Orthorhombic Ir2NbVO8 from first principles

This crystal was modelled from Ti2NbVO8 (Pmmm; itself made from NbO2 by substitution) by replacing Ti by Ir.

PBEsol: plane-wave DFT, gave the structure
SevenNet-0: machine-learned potential, relaxed for itself
r2SCAN: meta-GGA DFT, at the PBEsol geometry

Computing times, on virtual CPUs of a shared Intel Xeon (Granite Rapids) server
Method | k-points | One run
PBEsol | 11×5×5 | 1.7 min on 2 CPUs
r2SCAN | 11×5×5 | 3 min on 2 CPUs
SevenNet-0 | n/a | under 1 s on 1 CPU
One run is the wall time to compute the 12-atom cell from scratch, at fixed geometry with those k-points, plus any analysis of its bands, orbitals and charges, which differs between methods.

The density of states is a broadened average over interpolated bands, and can be 20% or more from the value at the Fermi level itself. PBEsol often misses the gap of magnetic compounds like this one. Bulk Ir2NbVO8 was computed with parallel spins. At its relaxed geometry under PBEsol, the lower of two antiparallel starts ends within 15 meV per magnetic atom, so the true order is left open.

Formation energy (eV/atom): PBEsol gives −1.687
Spin moment per atom (μB): PBEsol gives 0.05, r2SCAN gives 0.05
Volume per atom (Å³): PBEsol gives 10.67, SevenNet-0 gives 11.26
Density of states within 0.4 eV of E_F (states/eV per atom): PBEsol gives 0.43, r2SCAN gives 0.37

It has no band gap in PBEsol, and the states at the Fermi level are mainly V d, Ir d and O p. The hybrid HSE06 in a DFT program has no result, as its electronic state failed the program's own checks.

At 0 K, SevenNet-0 finds it unstable, with imaginary vibration at the zone centre (down to 68i cm⁻¹).

The crystal is orthorhombic (Pmmm). Its primitive cell in POSCAR format:
Ir2NbVO8
1.0
3.0687 0 0
0 6.4787 0
0 0 6.4378
O Ir V Nb
8 2 1 1
Direct
0 0 0.3062
0.5 0.309 0.5
0 0 0.6938
0.5 0.691 0.5
0 0.5 0.8004
0.5 0.8028 0
0 0.5 0.1996
0.5 0.1972 0
0.5 0 0.5
0.5 0.5 0
0 0.5 0.5
0 0 0